Relaxed structures: Sr3Mg2Al4

Films of Sr3Mg2Al4 were cut with (010) or (110) faces. Each has the bulk's composition, and bare surfaces. Indices refer to the conventional cell of the ordered crystal (C2/m). The in-plane lattice was held at the bulk's, and all atoms relaxed.

Sr3Mg2Al4 (C2/m), relaxed in PBEsol:
{"group": "C2/m", "cell": {"a": 11.68, "b": 4.836, "c": 9.354, "beta": 111.13}, "sites": [["Al", "4i", 0.0702, 0, 0.4111], ["Al", "4i", 0.2352, 0.5, 0.0641], ["Mg", "4i", 0.1567, 0.5, 0.3251], ["Sr", "2a", 0, 0, 0], ["Sr", "4i", 0.1465, 0.5, 0.6833]]}

The (110) surface of Sr3Mg2Al4 (C2/m), 8.8 Å film, relaxed in PBEsol:
18
Lattice="9.3536 -0.0131 0 -2.067 5.9792 0 0 0 20.5532" pbc="T T F"
Mg 2.317 1.159 6.699
Sr 5.745 0.649 7.01
Al -0.247 1.999 7.493
Sr 7.112 4.561 7.652
Al 3.833 3.306 7.774
Al 1.262 4.2 7.883
Al 7.833 1.06 9.55
Sr 2.034 1.122 9.953
Mg 5.475 2.557 10.179
Mg -0.247 3.569 10.375
Sr 3.194 5.003 10.6
Al 6.748 5.053 11.003
Al 3.966 1.926 12.671
Al 1.395 2.82 12.779
Sr 7.469 1.551 12.901
Al 5.475 4.126 13.06
Sr -0.518 5.477 13.543
Mg 2.911 4.966 13.854
